MgZn4S3Se2 (R3m)

The starting structure is that of ZnS (R3m), with 1/5 of the Zn replaced by Mg and 2/5 of the S replaced by Se in one ordered arrangement.

Method
PBE: plane-wave DFT (VASP), gave the structure
PET-OMat-S+D3(BJ): machine-learned potential, relaxed for itself

Computing times, on virtual CPUs of a shared server
Method | k-points | One run
PBE (VASP) | 7×7×7 | 2.5 min on 2 CPUs
mBJ (VASP) | 7×7×7 | 4.8 min on 2 CPUs
PET-OMat-S+D3(BJ) | n/a | under 1 s on 1 CPU
One run is the wall time to compute the 10-atom cell from scratch, at fixed geometry with those k-points, plus any analysis of its bands, orbitals and charges, which differs between methods.

The formation energy's elemental references include the S8 molecule.

Structure
data_MgZn4S3Se2
_symmetry_space_group_name_H-M 'R3m'
_symmetry_Int_Tables_number 160
_cell_length_a 3.967
_cell_length_b 3.967
_cell_length_c 48.665
_cell_angle_alpha 90
_cell_angle_beta 90
_cell_angle_gamma 120
loop_
_atom_site_label
_atom_site_fract_x
_atom_site_fract_y
_atom_site_fract_z
Mg1 0 0 0.7343
S1 0 0 0.5156
S2 0 0 0.785
S3 0 0 0.0505
Zn1 0 0 0.2663
Zn2 0 0 0.8637
Zn3 0 0 0.467
Zn4 0 0 0.0022
Se1 0 0 0.3172
Se2 0 0 0.9148

Mg has 4 S at 2.44 to 2.47 Å.

Stability
At 0 K, PBE finds no imaginary vibration at the zone centre.

Properties
Property | PBE | PET-OMat-S+D3(BJ)
Formation energy (eV/atom) | −0.874 | −0.899
Bulk modulus (GPa) | 62 | 66
Shear modulus (GPa) | 27 | 26